Relaxed structures: BaSnO3

In BaSnO3, a fraction x of the Ba atoms was replaced by Ca. Every composition used one cell of 10 atoms with 2 of these sites, and the atoms and the lattice relaxed.

BaSnO3 (Pm-3m), relaxed in PW91 (GPAW):
{"group": "Pm-3m", "cell": {"a": 4.169}, "sites": [["Ba", "1b", 0.5, 0.5, 0.5], ["O", "3d", 0, 0, 0.5], ["Sn", "1a", 0, 0, 0]]}

BaSnO3 (Pm-3m), relaxed in vdW-DF2 (SIESTA):
{"group": "Pm-3m", "cell": {"a": 4.299}, "sites": [["Ba", "1b", 0.5, 0.5, 0.5], ["O", "3d", 0, 0, 0.5], ["Sn", "1a", 0, 0, 0]]}

BaCaSn2O6 (Fm-3m), unstable to distortion according to a learned potential, relaxed in PW91 (GPAW):
{"group": "Fm-3m", "cell": {"a": 8.224}, "sites": [["Ba", "4b", 0, 0, 0.5], ["Ca", "4a", 0, 0, 0], ["O", "24d", 0, 0.25, 0.25], ["Sn", "8c", 0.25, 0.25, 0.25]]}

BaCaSn2O6 (Fm-3m), unstable to distortion according to a learned potential, relaxed in r2SCAN+D3(BJ) (VASP):
{"group": "Fm-3m", "cell": {"a": 8.134}, "sites": [["Ba", "4a", 0, 0, 0], ["Ca", "4b", 0, 0, 0.5], ["O", "24d", 0, 0.25, 0.25], ["Sn", "8c", 0.25, 0.25, 0.25]]}

BaCaSn2O6 (Fm-3m), unstable to distortion according to a learned potential, relaxed in vdW-DF2 (SIESTA):
{"group": "Fm-3m", "cell": {"a": 8.459}, "sites": [["Ba", "4b", 0, 0, 0.5], ["Ca", "4a", 0, 0, 0], ["O", "24d", 0, 0.25, 0.25], ["Sn", "8c", 0.25, 0.25, 0.25]]}

CaSnO3 (Pm-3m), relaxed in PW91 (GPAW):
{"group": "Pm-3m", "cell": {"a": 4.05}, "sites": [["Ca", "1b", 0.5, 0.5, 0.5], ["O", "3d", 0, 0, 0.5], ["Sn", "1a", 0, 0, 0]]}

CaSnO3 (Pm-3m), relaxed in r2SCAN+D3(BJ) (VASP):
{"group": "Pm-3m", "cell": {"a": 4.009}, "sites": [["Ca", "1b", 0.5, 0.5, 0.5], ["O", "3d", 0, 0, 0.5], ["Sn", "1a", 0, 0, 0]]}

CaSnO3 (Pm-3m), relaxed in vdW-DF2 (SIESTA):
{"group": "Pm-3m", "cell": {"a": 4.156}, "sites": [["Ca", "1b", 0.5, 0.5, 0.5], ["O", "3d", 0, 0, 0.5], ["Sn", "1a", 0, 0, 0]]}
